Ta3AsP2 (Imm2)

This crystal was built from Nb3AsP2 (Imm2; itself made from NbP by substitution) by replacing Nb by Ta.

Structure relaxed by PBE in the program VASP. Relaxed separately: the machine-learned potential SevenNet-0.

Computing times, on virtual CPUs of a shared server
Method | k-points | One run
PBE (VASP) | 10×10×10 | 3 min on 8 CPUs
r2SCAN (VASP) | 10×10×10 | 3.8 min on 16 CPUs
SevenNet-0 | n/a | under 1 s on 1 CPU
One run is the wall time to compute the 12-atom cell from scratch, at fixed geometry with those k-points, plus any analysis of its bands, orbitals and charges, which differs between methods.

The density of states is a broadened average over interpolated bands, and can be 20% or more from the value at the Fermi level itself. The formation energy's elemental references include orthorhombic P.

data_Ta3AsP2
_symmetry_space_group_name_H-M 'Imm2'
_symmetry_Int_Tables_number 44
_cell_length_a 3.389
_cell_length_b 10.107
_cell_length_c 11.535
_cell_angle_alpha 90
_cell_angle_beta 90
_cell_angle_gamma 90
loop_
_atom_site_label
_atom_site_fract_x
_atom_site_fract_y
_atom_site_fract_z
P1 0 0.1672 0.3328
P2 0 0.5 0.3321
P3 0 0 0.0832
As1 0 0.3321 0.0828
Ta1 0 0.3388 0.4978
Ta2 0 0.1666 0.7549
Ta3 0 0 0.4944
Ta4 0.5 0 0.2496

Property | Method and value
Formation energy (eV/atom) | PBE gives −0.801, SevenNet-0 gives −0.747
Volume per atom (Å³) | PBE gives 16.46, SevenNet-0 gives 16.60
Bulk modulus (GPa) | SevenNet-0 gives 178
Density of states within 0.4 eV of E_F (states/eV per atom) | PBE gives 0.19

It has no band gap in PBE, and the states at the Fermi level are mainly Ta d.

At 0 K, SevenNet-0 finds no imaginary vibration in a supercell of 48 atoms.